Relaxed structures: Y3Cu8Ga

In Y3Cu8Ga, one Y atom in 9 (next to 12 Cu, 1 Ga and 3 Y) was replaced by Sc or Ta. All runs used one cell of 36 atoms, in which the atoms and the lattice relaxed.

Sc substituting for Y (next to 12 Cu, 1 Ga and 3 Y) in Y3Cu8Ga (Cm), 1 in 9, relaxed in r2SCAN:
36
Lattice="7.6312 4.4059 0.0011 0.0022 -8.8157 -0.0005 -2.5446 -1.4691 -8.3898" pbc="T T T"
Y 0.017 -5.878 -8.377
Y 2.551 -1.456 -8.376
Y 5.065 2.924 -8.377
Cu 2.546 -4.394 -7.986
Cu -0.013 -0.007 -7.983
Cu 5.101 -0.008 -7.985
Ga 0 -2.931 -7.698
Ga 5.095 -2.944 -7.697
Ga 2.541 1.467 -7.55
Cu 0.057 -7.371 -5.908
Cu 1.321 -5.176 -5.905
Cu 3.767 -5.179 -5.906
Cu -1.302 -5.127 -5.925
Cu 2.542 -2.974 -5.924
Cu -1.244 -0.718 -5.928
Cu 1.279 -0.675 -5.907
Cu 3.811 -0.678 -5.904
Cu 5.032 1.442 -5.905
Y -0.005 -2.936 -4.591
Y 5.088 -2.946 -4.59
Sc 2.545 1.469 -4.591
Cu 0.019 -5.888 -3.846
Cu 2.544 -1.449 -3.845
Cu 5.066 2.925 -3.844
Y 2.54 -4.451 -3.208
Y 0.042 0.024 -3.21
Y 5.049 0.015 -3.208
Cu 1.276 -6.612 -1.691
Cu -0.002 -4.411 -1.702
Cu 5.092 -4.416 -1.699
Cu 1.276 -2.205 -1.703
Cu 3.812 -2.206 -1.701
Cu 6.362 -2.202 -1.702
Cu 2.545 0.001 -1.691
Cu 3.817 2.204 -1.685
Cu 6.355 2.208 -1.699

Sc substituting for Y (next to 12 Cu, 1 Ga and 3 Y) in Y3Cu8Ga (Cm), 1 in 9, relaxed in PBEsol:
36
Lattice="7.5664 4.3684 0.0018 0.0016 -8.7397 -0.0009 -2.5236 -1.457 -8.3302" pbc="T T T"
Cu 2.523 -4.36 -7.932
Cu -0.01 -0.006 -7.927
Cu 5.053 -0.006 -7.931
Ga 0 -2.908 -7.61
Ga 5.05 -2.917 -7.609
Ga 2.52 1.455 -7.5
Cu 0.046 -7.304 -5.87
Cu -1.285 -5.086 -5.885
Cu 1.301 -5.126 -5.868
Cu 3.743 -5.128 -5.868
Cu 2.521 -2.941 -5.884
Cu -1.24 -0.716 -5.886
Cu 1.266 -0.68 -5.869
Cu 3.779 -0.682 -5.867
Cu 4.998 1.434 -5.867
Sc 2.522 1.456 -4.566
Y -0.004 -2.912 -4.536
Y 5.045 -2.919 -4.535
Cu 0.019 -5.838 -3.812
Cu 2.522 -1.436 -3.812
Cu 5.023 2.9 -3.809
Y 2.52 -4.416 -3.192
Y 0.041 0.024 -3.193
Y 5.004 0.019 -3.191
Cu 1.264 -6.556 -1.682
Cu -0.003 -4.373 -1.692
Cu 5.048 -4.376 -1.688
Cu 1.265 -2.187 -1.693
Cu 3.78 -2.187 -1.691
Cu 6.306 -2.182 -1.692
Cu 2.522 0.002 -1.681
Cu 3.783 2.184 -1.675
Cu 6.302 2.189 -1.687
Y 2.535 -4.37 -0.001
Y 5.051 0.009 0
Y 7.55 4.359 0

Ta substituting for Y (next to 12 Cu, 1 Ga and 3 Y) in Y3Cu8Ga (Cm), 1 in 9, relaxed in r2SCAN:
36
Lattice="7.5762 4.3741 -0.0048 0.003 -8.7535 0.0024 -2.5214 -1.4558 -8.4737" pbc="T T T"
Cu 2.531 -4.382 -8.079
Cu 5.05 0.003 -8.082
Cu 0.004 0.002 -8.031
Ga 2.515 1.452 -7.77
Ga 0.009 -2.894 -7.58
Ga 5.077 -2.925 -7.583
Cu 0.021 -7.299 -5.99
Cu -1.289 -5.078 -5.971
Cu 1.288 -5.113 -5.987
Cu 3.767 -5.124 -5.985
Cu 2.538 -2.956 -5.973
Cu -1.237 -0.714 -5.959
Cu 1.269 -0.712 -5.992
Cu 3.796 -0.707 -5.989
Cu 5.025 1.445 -5.987
Ta 2.516 1.452 -5.054
Y 0.01 -2.917 -4.522
Y 5.058 -2.913 -4.525
Cu 0.029 -5.85 -3.884
Cu 2.527 -1.429 -3.887
Cu 5.04 2.91 -3.881
Y 2.54 -4.593 -3.283
Y 0.178 0.103 -3.28
Y 4.871 0.117 -3.286
Cu 6.311 -2.181 -1.751
Cu -0.01 -4.379 -1.747
Cu 5.068 -4.38 -1.724
Cu 1.27 -2.198 -1.748
Cu 3.782 -2.199 -1.749
Cu 6.32 2.2 -1.727
Cu 1.25 -6.554 -1.603
Cu 2.528 -0.02 -1.605
Cu 3.798 2.193 -1.599
Y 2.498 -4.324 -0.012
Y 5.083 -0.054 -0.014
Y -0.002 -0.001 -0.004

Ta substituting for Y (next to 12 Cu, 1 Ga and 3 Y) in Y3Cu8Ga (Cm), 1 in 9, relaxed in PBEsol:
36
Lattice="7.5222 4.3429 -0.0038 0.0023 -8.6898 0.0019 -2.5043 -1.4458 -8.3915" pbc="T T T"
Cu 2.513 -4.345 -8.001
Cu -0.001 -0.001 -7.964
Cu 5.018 0.002 -8.002
Ga 2.496 1.441 -7.648
Ga 0.007 -2.875 -7.527
Ga 5.038 -2.903 -7.529
Cu 0.024 -7.249 -5.93
Cu 1.281 -5.082 -5.926
Cu 3.736 -5.091 -5.924
Cu -1.273 -5.047 -5.916
Cu 2.517 -2.926 -5.918
Cu -1.236 -0.713 -5.907
Cu 1.259 -0.702 -5.932
Cu 3.763 -0.697 -5.928
Cu 4.984 1.434 -5.925
Ta 2.495 1.441 -4.925
Y 0.008 -2.895 -4.486
Y 5.021 -2.892 -4.488
Cu 0.036 -5.812 -3.838
Cu 2.509 -1.41 -3.84
Cu 4.992 2.882 -3.835
Y 4.861 0.1 -3.252
Y 2.519 -4.53 -3.25
Y 0.151 0.087 -3.247
Cu -0.009 -4.347 -1.724
Cu 5.031 -4.346 -1.709
Cu 1.262 -2.181 -1.725
Cu 3.756 -2.181 -1.726
Cu 6.267 -2.163 -1.727
Cu 6.276 2.183 -1.71
Cu 1.247 -6.511 -1.62
Cu 2.509 -0.011 -1.622
Cu 3.771 2.177 -1.608
Y 2.49 -4.303 -0.019
Y 5.043 -0.038 -0.021
Y 7.515 4.339 -0.017
